Computed properties of CoBC (P-6m2)

CoBC was derived from FeBC (P-6m2; itself made from MgB2 by substitution) by replacing Fe by Co.

How was it computed?
The geometry is from PBE (GPAW, 650 eV cutoff) under symmetry constraints. Values from the machine-learned potential MACE-MPA-0 follow a separate relaxation.

Computing times, on virtual CPUs of a shared server
Method | k-points | One run
PBE (GPAW) | 16×16×10 | 87 s on 2 CPUs
MACE-MPA-0 | n/a | under 1 s on 1 CPU
One run is the wall time to compute the 3-atom cell from scratch, at fixed geometry with those k-points, plus any analysis of its bands, orbitals and charges, which differs between methods.

A machine-learned potential finds that this structure, once disturbed, distorts and gains at least 138 meV per atom. The density of states is a broadened average over interpolated bands, and can be 20% or more from the value at the Fermi level itself. The formation energy's elemental references include diamond-cubic C. The Fermi velocity is from interpolated bands, which at times puts it 10 to 20% too low. The spins were started parallel, and another order may lie lower.

Where are the atoms?
{"space_group": "P-6m2 (No. 187)", "abc_angstrom": [2.734, 2.734, 3.603], "angles": [90, 90, 120], "sites": [["B", "1f", 0.6667, 0.3333, 0.5], ["C", "1d", 0.3333, 0.6667, 0.5], ["Co", "1a", 0, 0, 0]]}

What does the calculation predict?
Property | PBE | MACE-MPA-0
Formation energy (eV/atom) | 0.310 | 0.268
Spin moment per atom (μB) | 0.56 | n/a
Volume per atom (Å³) | 7.78 | 7.38
Density of states at E_F (states/eV per atom) | 1.02 | n/a
Mean Fermi velocity (10⁵ m/s) | 1.9 | n/a

It has no band gap in PBE, and the states at the Fermi level are mainly Co d.

What is known of its stability?
At 0 K, MACE-MPA-0 finds it unstable, with imaginary vibration at the zone centre (down to 166i cm⁻¹). In PBE it is unstable against its elements.